Relaxed structures: Mo2GaC

In Mo2GaC, one Ga atom in 8 was replaced by Si or Zn. All runs used one cell of 32 atoms, in which the atoms and the lattice relaxed.

Si substituting for Ga in Mo2GaC (P63/mmc), 1 in 8, relaxed in r2SCAN:
{"group": "P-6m2", "cell": {"a": 6.141, "c": 12.917}, "sites": [["C", "2h", "1/3", "2/3", 0.243], ["C", "6n", 0.3306, 0.1653, 0.2498], ["Ga", "1f", "2/3", "1/3", 0.5], ["Ga", "3j", 0.5055, 0.0111, 0], ["Ga", "3k", 0.1702, 0.3404, 0.5], ["Mo", "2g", 0, 0, 0.341], ["Mo", "2i", "2/3", "1/3", 0.1635], ["Mo", "6n", 0.0067, 0.5033, 0.3356], ["Mo", "6n", 0.1616, 0.3232, 0.1558], ["Si", "1a", 0, 0, 0]]}

Si substituting for Ga in Mo2GaC (P63/mmc), 1 in 8, relaxed in PBEsol:
{"group": "P-6m2", "cell": {"a": 6.086, "c": 12.928}, "sites": [["C", "2h", "1/3", "2/3", 0.2438], ["C", "6n", 0.3315, 0.1657, 0.2497], ["Ga", "1f", "2/3", "1/3", 0.5], ["Ga", "3j", 0.5039, 0.0078, 0], ["Ga", "3k", 0.1691, 0.3381, 0.5], ["Mo", "2g", 0, 0, 0.3401], ["Mo", "2i", "2/3", "1/3", 0.1626], ["Mo", "6n", 0.0053, 0.5027, 0.3362], ["Mo", "6n", 0.1622, 0.3243, 0.1568], ["Si", "1a", 0, 0, 0]]}

Si substituting for Ga in Mo2GaC (P63/mmc), 1 in 8, relaxed in r2SCAN+SOC:
{"group": "P-6m2", "cell": {"a": 6.141, "c": 12.912}, "sites": [["C", "2h", "1/3", "2/3", 0.2428], ["C", "6n", 0.3306, 0.1653, 0.2498], ["Ga", "1f", "2/3", "1/3", 0.5], ["Ga", "3j", 0.5055, 0.0111, 0], ["Ga", "3k", 0.1701, 0.3403, 0.5], ["Mo", "2g", 0, 0, 0.341], ["Mo", "2i", "2/3", "1/3", 0.1634], ["Mo", "6n", 0.0068, 0.5034, 0.3356], ["Mo", "6n", 0.1615, 0.323, 0.1558], ["Si", "1a", 0, 0, 0]]}

Zn substituting for Ga in Mo2GaC (P63/mmc), 1 in 8, relaxed in r2SCAN:
{"group": "P-6m2", "cell": {"a": 6.09, "c": 13.152}, "sites": [["C", "2h", "1/3", "2/3", 0.2514], ["C", "6n", 0.3337, 0.1668, 0.2498], ["Ga", "1f", "2/3", "1/3", 0.5], ["Ga", "3j", 0.0015, 0.5008, 0], ["Ga", "3k", 0.1658, 0.3316, 0.5], ["Mo", "2g", 0, 0, 0.3386], ["Mo", "2i", "2/3", "1/3", 0.1603], ["Mo", "6n", 0.1684, 0.3368, 0.1618], ["Mo", "6n", 0.5004, 0.0009, 0.3402], ["Zn", "1a", 0, 0, 0]]}

Zn substituting for Ga in Mo2GaC (P63/mmc), 1 in 8, relaxed in PBEsol:
{"group": "P-6m2", "cell": {"a": 6.043, "c": 13.129}, "sites": [["C", "2h", "1/3", "2/3", 0.2511], ["C", "6n", 0.3336, 0.1668, 0.2499], ["Ga", "1f", "2/3", "1/3", 0.5], ["Ga", "3j", 0.0009, 0.5005, 0], ["Ga", "3k", 0.1662, 0.3323, 0.5], ["Mo", "2g", 0, 0, 0.3388], ["Mo", "2i", "2/3", "1/3", 0.1605], ["Mo", "6n", 0.1681, 0.3362, 0.1616], ["Mo", "6n", 0.5003, 0.0006, 0.34], ["Zn", "1a", 0, 0, 0]]}

Zn substituting for Ga in Mo2GaC (P63/mmc), 1 in 8, relaxed in r2SCAN+SOC:
{"group": "P-6m2", "cell": {"a": 6.091, "c": 13.15}, "sites": [["C", "2h", "1/3", "2/3", 0.2515], ["C", "6n", 0.3337, 0.1668, 0.2498], ["Ga", "1f", "2/3", "1/3", 0.5], ["Ga", "3j", 0.0015, 0.5007, 0], ["Ga", "3k", 0.1658, 0.3317, 0.5], ["Mo", "2g", 0, 0, 0.3386], ["Mo", "2i", "2/3", "1/3", 0.1603], ["Mo", "6n", 0.1684, 0.3368, 0.1618], ["Mo", "6n", 0.5005, 0.0009, 0.3402], ["Zn", "1a", 0, 0, 0]]}
